Tetragonal ZnGeS2 from first principles

This crystal was built from CdSnS2 (P4mm; itself made from SnO by substitution) by replacing Cd by Zn, then replacing Sn by Ge.

Structure relaxed by rev-vdW-DF2 in the program Quantum ESPRESSO. Relaxed separately: LDA (VASP).

Computing times, on virtual CPUs of a shared server
Method | k-points | One run
rev-vdW-DF2 (Quantum ESPRESSO) | 8×8×10 | 3.3 min on 2 CPUs
LDA (VASP) | 8×8×10 | not given
r2SCAN (GPAW) | 8×8×10 | not given
One run is the wall time to compute the 4-atom cell from scratch, at fixed geometry with those k-points, plus any analysis of its bands, orbitals and charges, which differs between methods.

A machine-learned potential finds that this structure, once disturbed, distorts and gains at least 223 meV per atom. The density of states is a broadened average over interpolated bands, and can be 20% or more from the value at the Fermi level itself. The formation energy's elemental references include the S8 molecule. The Fermi velocity is from interpolated bands, which at times puts it 10 to 20% too low.

The crystal is tetragonal, P4mm (No. 99), with a = 4.703 Å, c = 3.781 Å. Its sites are S 2c (0, 1/2, 0.944); Zn 1b (1/2, 1/2, 0.864); Ge 1a (0, 0, 0.248).

Property | rev-vdW-DF2 | LDA
Formation energy (eV/atom) | −0.235 | n/a
Volume per atom (Å³) | 20.91 | 19.41
Density of states at E_F (states/eV per atom) | 0.16 | 0.18
Mean Fermi velocity (10⁵ m/s) | 5.0 | 5.1

It has no band gap in rev-vdW-DF2.

At 0 K, local-orbital optB88-vdW in the program CP2K finds it unstable, with imaginary vibration at the zone centre (down to 75i cm⁻¹).